Relaxed structures: CaSr3

The outermost plane of Ca on both faces of a (111) film of CaSr3 was replaced by Y, La or Gd. The film has 16 atoms in its cell. They relaxed, at the in-plane lattice that an earlier step gave it.

A (111) film of CaSr3, about 14 Å thick, relaxed in PBE (VASP):
16
Lattice="8.3521 0 0 -4.176 7.2331 0 0 0 23.2256" pbc="T T F"
Sr 0 2.426 6.572
Sr -2.075 6.02 6.572
Sr 2.075 6.02 6.572
Ca 4.176 2.411 6.703
Sr 2.08 1.201 9.919
Sr 6.272 1.201 9.919
Ca 0 4.822 9.883
Sr 4.176 4.831 9.919
Ca 0 0 13.343
Sr -2.08 3.621 13.307
Sr 2.08 3.621 13.307
Sr 0 7.224 13.307
Ca 4.176 2.411 16.522
Sr 0 2.396 16.654
Sr -2.101 6.035 16.654
Sr 2.101 6.035 16.654

A (111) film of CaSr3, about 14 Å thick, with Y for the outermost Ca, relaxed in PBE (VASP):
16
Lattice="8.3521 0 0 -4.176 7.2331 0 0 0 23.1034" pbc="T T F"
Sr 0 2.422 6.491
Sr -2.078 6.022 6.491
Sr 2.078 6.022 6.491
Y 4.176 2.411 6.873
Sr 2.088 1.206 9.849
Sr 6.264 1.206 9.849
Ca 0 4.822 9.805
Sr 4.176 4.822 9.849
Ca 0 0 13.298
Sr 4.176 0 13.255
Sr -2.088 3.617 13.255
Sr 2.088 3.617 13.255
Y 4.176 2.411 16.23
Sr 0 2.4 16.613
Sr -2.098 6.033 16.613
Sr 2.098 6.033 16.613

A (111) film of CaSr3, about 14 Å thick, with La for the outermost Ca, relaxed in PBE (VASP):
16
Lattice="8.3521 0 0 -4.176 7.2331 0 0 0 23.1034" pbc="T T F"
Sr 0 2.42 6.456
Sr -2.08 6.023 6.456
Sr 2.08 6.023 6.456
La 4.176 2.411 6.778
Ca 0 4.822 9.768
Sr 2.08 1.201 9.859
Sr 6.272 1.201 9.859
Sr 4.176 4.831 9.859
Sr -2.08 3.621 13.244
Sr 2.08 3.621 13.244
Sr 0 7.224 13.244
Ca 0 0 13.335
La 4.176 2.411 16.325
Sr 0 2.402 16.647
Sr -2.096 6.032 16.647
Sr 2.096 6.032 16.647
